Relaxed structures: MnFeCo3Ni3

A uniaxial stress strained MnFeCo3Ni3 along [001]. Positive strain is tensile. The atoms and the rest of the lattice relaxed, so that the only stress is the imposed one.

MnFeCo3Ni3 (P4mm), +1.5% uniaxial strain along [001], spin-polarized, relaxed in PBEsol (VASP):
{"group": "P4mm", "cell": {"a": 3.463, "c": 7.06}, "sites": [["Co", "1b", 0.5, 0.5, 0.9994], ["Co", "2c", 0, 0.5, 0.2522], ["Fe", "1a", 0, 0, 0.4951], ["Mn", "1a", 0, 0, 0.0026], ["Ni", "1b", 0.5, 0.5, 0.4999], ["Ni", "2c", 0, 0.5, 0.7492]]}

MnFeCo3Ni3 (P4mm), +3% uniaxial strain along [001], spin-polarized, relaxed in PBEsol (VASP):
{"group": "P4mm", "cell": {"a": 3.447, "c": 7.164}, "sites": [["Co", "1b", 0.5, 0.5, 0.9986], ["Co", "2c", 0, 0.5, 0.2528], ["Fe", "1a", 0, 0, 0.4957], ["Mn", "1a", 0, 0, 0.0019], ["Ni", "1b", 0.5, 0.5, 0.5004], ["Ni", "2c", 0, 0.5, 0.749]]}

MnFeCo3Ni3 (P4mm), +4.5% uniaxial strain along [001], spin-polarized, relaxed in PBEsol (VASP):
{"group": "P4mm", "cell": {"a": 3.432, "c": 7.268}, "sites": [["Co", "1b", 0.5, 0.5, 0.9979], ["Co", "2c", 0, 0.5, 0.2533], ["Fe", "1a", 0, 0, 0.4964], ["Mn", "1a", 0, 0, 0.001], ["Ni", "1b", 0.5, 0.5, 0.5009], ["Ni", "2c", 0, 0.5, 0.7486]]}

MnFeCo3Ni3 (P4mm), +4.5% uniaxial strain along [001], other dimensions held, spin-polarized, relaxed in PBEsol (VASP):
{"group": "P4mm", "cell": {"a": 3.481, "c": 7.268}, "sites": [["Co", "1b", 0.5, 0.5, 0.9992], ["Co", "2c", 0, 0.5, 0.2539], ["Fe", "1a", 0, 0, 0.4962], ["Mn", "1a", 0, 0, 0.9996], ["Ni", "1b", 0.5, 0.5, 0.5011], ["Ni", "2c", 0, 0.5, 0.7481]]}
